W4SeS3Te4 (Pm)

W4SeS3Te4 was built from WSTe (R3m; itself made from WS2 by substitution) by replacing 25% of the S by Se in an ordered pattern.

We optimised the atoms and lattice with plane-wave r2SCAN+rVV10, keeping the symmetry. We then ran the hybrid HSE06 on the result. For comparison we relaxed it with rVV10.

Computing times, on virtual CPUs of a shared AMD EPYC server
Method | k-points | One run
r2SCAN+rVV10 | 7×4×2 | 2.4 min on 1 CPU
rVV10 | 7×4×2 | 91 s on 1 CPU
HSE06 | 4×2×1 | 86 s on 1 CPU
One run is the wall time to compute the 12-atom cell from scratch, at fixed geometry with those k-points, plus any analysis of its bands, orbitals and charges, which differs between methods.

Spin-orbit coupling is left out of the properties listed below, though the crystal holds Te and W. The formation energy's elemental references include the S8 molecule.

data_W4SeS3Te4
_symmetry_space_group_name_H-M 'Pm'
_symmetry_Int_Tables_number 6
_cell_length_a 5.829
_cell_length_b 3.365
_cell_length_c 13.669
_cell_angle_alpha 90
_cell_angle_beta 98.16
_cell_angle_gamma 90
loop_
_atom_site_label
_atom_site_fract_x
_atom_site_fract_y
_atom_site_fract_z
Se1 0.7156 0 0.1457
S1 0.2107 0.5 0.1341
S2 0.1228 0 0.3658
S3 0.6215 0.5 0.3661
Te1 0.1276 0.5 0.8845
Te2 0.6297 0 0.8881
Te3 0.2046 0 0.614
Te4 0.705 0.5 0.6142
W1 0.9915 0.5 0.4743
W2 0.4917 0 0.4746
W3 0.013 0 0.0252
W4 0.5035 0.5 0.0256

Property | r2SCAN+rVV10 | HSE06 | rVV10
Band gap (eV) | 0.49 | 0.84 | 0.32
Formation energy (eV/atom) | −0.417 | n/a | −0.313
Volume per atom (Å³) | 22.12 | n/a | 22.82
Bulk modulus (GPa) | n/a | n/a | 48
Harmonic-mean hole mass (m_e) | 0.76 | n/a | 0.71
Shear modulus (GPa) | n/a | n/a | 31

In r2SCAN+rVV10 the gap is indirect; the valence edge is mainly W d and S p; the conduction edge is mainly W d and Te p.

At 0 K, r2SCAN+rVV10 finds no imaginary vibration at the zone centre.